Relaxed structures: ZrTiAs

In ZrTiAs, a fraction x of the Ti atoms was replaced by V. Every composition used one cell of 12 atoms with 4 of these sites, and the atoms and the lattice relaxed.

ZrTiAs (I4/mmm), relaxed in r2SCAN (our DFT code):
{"group": "I4/mmm", "cell": {"a": 3.783, "c": 14.84}, "sites": [["As", "4e", 0, 0, 0.3706], ["Ti", "4c", 0, 0.5, 0], ["Zr", "4e", 0, 0, 0.1786]]}

ZrTiAs (I4/mmm), relaxed in r2SCAN+D3(BJ)-ATM (our DFT code):
{"group": "I4/mmm", "cell": {"a": 3.768, "c": 14.791}, "sites": [["As", "4e", 0, 0, 0.3706], ["Ti", "4c", 0, 0.5, 0], ["Zr", "4e", 0, 0, 0.1787]]}

ZrTiAs (started in I4/mmm), relaxed in SCAN+rVV10 (VASP):
{"group": "Fmmm", "cell": {"a": 5.329, "b": 5.336, "c": 14.791}, "sites": [["As", "8i", 0, 0, 0.3705], ["Ti", "8e", 0.25, 0.25, 0], ["Zr", "8i", 0, 0, 0.1786]]}

ZrTiAs (I4/mmm), relaxed in HSE06 (our DFT code):
{"group": "I4/mmm", "cell": {"a": 3.765, "c": 14.795}, "sites": [["As", "4e", 0, 0, 0.3708], ["Ti", "4c", 0, 0.5, 0], ["Zr", "4e", 0, 0, 0.1789]]}

Zr4Ti3VAs4 (C2/m), relaxed in PBEsol (our DFT code):
{"group": "C2/m", "cell": {"a": 5.284, "b": 14.56, "c": 5.284, "beta": 90.53}, "sites": [["As", "8j", 0.2475, 0.1285, 0.7482], ["Ti", "2a", 0, 0, 0], ["Ti", "2b", 0, 0.5, 0], ["Ti", "2d", 0, 0.5, 0.5], ["V", "2c", 0, 0, 0.5], ["Zr", "8j", 0.2494, 0.3221, 0.75]]}

Zr2TiVAs2 (Immm), relaxed in r2SCAN (our DFT code):
{"group": "Immm", "cell": {"a": 3.734, "b": 3.779, "c": 14.584}, "sites": [["As", "4i", 0, 0, 0.3725], ["Ti", "2b", 0, 0.5, 0.5], ["V", "2d", 0, 0.5, 0], ["Zr", "4i", 0, 0, 0.1773]]}

Zr2TiVAs2 (Immm), relaxed in PBEsol (our DFT code):
{"group": "Immm", "cell": {"a": 3.691, "b": 3.753, "c": 14.45}, "sites": [["As", "4i", 0, 0, 0.3726], ["Ti", "2b", 0, 0.5, 0.5], ["V", "2d", 0, 0.5, 0], ["Zr", "4i", 0, 0, 0.1774]]}

Zr2TiVAs2 (Immm), relaxed in r2SCAN+D3(BJ)-ATM (our DFT code):
{"group": "Immm", "cell": {"a": 3.719, "b": 3.765, "c": 14.536}, "sites": [["As", "4i", 0, 0, 0.3724], ["Ti", "2b", 0, 0.5, 0.5], ["V", "2d", 0, 0.5, 0], ["Zr", "4i", 0, 0, 0.1774]]}

Zr2TiVAs2 (started in Immm), relaxed in SCAN+rVV10 (VASP):
{"group": "C2/m", "cell": {"a": 5.295, "b": 14.521, "c": 3.72, "beta": 134.59}, "sites": [["As", "4g", 0, 0.3724, 0], ["Ti", "2c", 0, 0, 0.5], ["V", "2d", 0, 0.5, 0.5], ["Zr", "4g", 0, 0.1772, 0]]}

Zr2TiVAs2 (Immm), relaxed in HSE06 (our DFT code):
{"group": "Immm", "cell": {"a": 3.718, "b": 3.757, "c": 14.528}, "sites": [["As", "4i", 0, 0, 0.3723], ["Ti", "2b", 0, 0.5, 0.5], ["V", "2d", 0, 0.5, 0], ["Zr", "4i", 0, 0, 0.1776]]}

Zr2TiVAs2 (Immm), relaxed in LDA (CP2K):
{"group": "Immm", "cell": {"a": 3.66, "b": 3.719, "c": 14.358}, "sites": [["As", "4i", 0, 0, 0.3725], ["Ti", "2b", 0, 0.5, 0.5], ["V", "2d", 0, 0.5, 0], ["Zr", "4i", 0, 0, 0.1776]]}

Zr4TiV3As4 (C2/m), relaxed in PBEsol (our DFT code):
{"group": "C2/m", "cell": {"a": 5.253, "b": 14.285, "c": 5.252, "beta": 90.42}, "sites": [["As", "8j", 0.2479, 0.1269, 0.7514], ["Ti", "2d", 0, 0.5, 0.5], ["V", "2a", 0, 0, 0], ["V", "2b", 0, 0.5, 0], ["V", "2c", 0, 0, 0.5], ["Zr", "8j", 0.2498, 0.3243, 0.7505]]}

ZrVAs (Fmmm), relaxed in r2SCAN (our DFT code):
{"group": "Fmmm", "cell": {"a": 5.315, "b": 5.316, "c": 14.132}, "sites": [["As", "8i", 0, 0, 0.3734], ["V", "8e", 0.25, 0.25, 0], ["Zr", "8i", 0, 0, 0.1725]]}

ZrVAs (started in Fmmm), relaxed in PBEsol (our DFT code):
{"group": "I4/mmm", "cell": {"a": 3.727, "c": 14.002}, "sites": [["As", "4e", 0, 0, 0.3736], ["V", "4c", 0, 0.5, 0], ["Zr", "4e", 0, 0, 0.1726]]}

ZrVAs (Fmmm), relaxed in r2SCAN+D3(BJ)-ATM (our DFT code):
{"group": "Fmmm", "cell": {"a": 5.295, "b": 5.295, "c": 14.094}, "sites": [["As", "8i", 0, 0, 0.3733], ["V", "8e", 0.25, 0.25, 0], ["Zr", "8i", 0, 0, 0.1728]]}

ZrVAs (Fmmm), relaxed in SCAN+rVV10 (VASP):
{"group": "Fmmm", "cell": {"a": 5.286, "b": 5.293, "c": 14.089}, "sites": [["As", "8i", 0, 0, 0.3737], ["V", "8e", 0.25, 0.25, 0], ["Zr", "8i", 0, 0, 0.1729]]}

ZrVAs (started in Fmmm), relaxed in HSE06 (our DFT code):
{"group": "I4/mmm", "cell": {"a": 3.734, "c": 14.102}, "sites": [["As", "4e", 0, 0, 0.3736], ["V", "4c", 0, 0.5, 0], ["Zr", "4e", 0, 0, 0.1731]]}
